Computed properties of Ag2SnGeBr6 (R3)

The starting structure is a calculated one from the Alexandria database (agm004947296).

Method
HSE06: hybrid DFT (our DFT code), gave the structure
r2SCAN: meta-GGA DFT (our DFT code), relaxed for itself

Computing times, on virtual CPUs of a shared AMD EPYC server
Method | k-points | One run
HSE06 (our DFT code) | 3×3×3 | 66 s on 2 CPUs
r2SCAN (our DFT code) | 4×4×4 | 61 s on 1 CPU
r2SCAN+SOC (our DFT code) | 4×4×4 | 58 s on 2 CPUs
TASK (GPAW) | 4×4×4 | not given
DD-r2SCANH (VASP) | 2×2×2 | not given
HSE06+BSE (VASP) | 4×4×4 | not given
One run is the wall time to compute the 10-atom cell from scratch, at fixed geometry with those k-points, plus any analysis of its bands, orbitals and charges, which differs between methods. One run of DD-r2SCANH (VASP) leaves out the run for its permittivity. Semilocal runs correct the energies, forces and stresses of HSE06 (our DFT code) for a coarse k-mesh, and a single run's time leaves them out. The time of a method with +BSE in its name includes its semilocal bands and screening, but not the run whose gap it borrows.

The formation energy's elemental references include the Br2 molecule.

Structure
The crystal is trigonal (R3). Its primitive cell in JSON:
{"lattice_angstrom": [[-6.9358, -2.1626, 3.7457], [-6.9358, 4.3252, 0.0], [-6.9358, -2.1626, -3.7457]], "species": ["Ge", "Br", "Br", "Br", "Br", "Br", "Br", "Ag", "Ag", "Sn"], "fractional": [[0.3322, 0.3322, 0.3322], [0.2001, 0.617, 0.8753], [0.617, 0.8753, 0.2001], [0.8753, 0.2001, 0.617], [0.3468, 0.1465, 0.7059], [0.1465, 0.7059, 0.3468], [0.7059, 0.3468, 0.1465], [0.9984, 0.9984, 0.9984], [0.5167, 0.5167, 0.5167], [0.8179, 0.8179, 0.8179]]}

Properties
Band gap (eV): HSE06 gives 3.59, r2SCAN gives 2.92
Formation energy (eV/atom): HSE06 gives −0.656, r2SCAN gives −0.696
Volume per atom (Å³): HSE06 gives 33.71, r2SCAN gives 32.43
Harmonic-mean electron mass (m_e): r2SCAN gives 0.890

In HSE06 the gap is indirect. PBEsol in our DFT code disagrees on the volume per atom, giving 28.81 Å³. Local-orbital LDA in the program GPAW disagrees on the harmonic-mean electron mass, giving 1.162 m_e. Excitons were added by the Bethe-Salpeter equation (HSE06+BSE, in VASP), on r2SCAN bands moved rigidly to the gap of HSE06. In tests, such excitons' binding energies lay 10 to 90% above those of published calculations. The ions are held still. In a polar crystal their screening weakens the real binding, at times severalfold if it is well under 1 eV. The equation's k-mesh and limited bands can put its refractive index 5% off, or 10% near the absorption edge. HSE06's gap is often 1 to 3 eV too narrow in a wide-gap crystal, and about 1 eV in a thin film, which puts the excitons too low by as much, and an index up to 15% too high. In HSE06+BSE, the lowest direct exciton's binding energy is 0.70 eV and the mean refractive index at 589 nm is 2.39. The binding energy counts from the smallest direct gap, and that exciton is dark or weak.

Stability
At 0 K, HSE06 finds no imaginary vibration at the zone centre.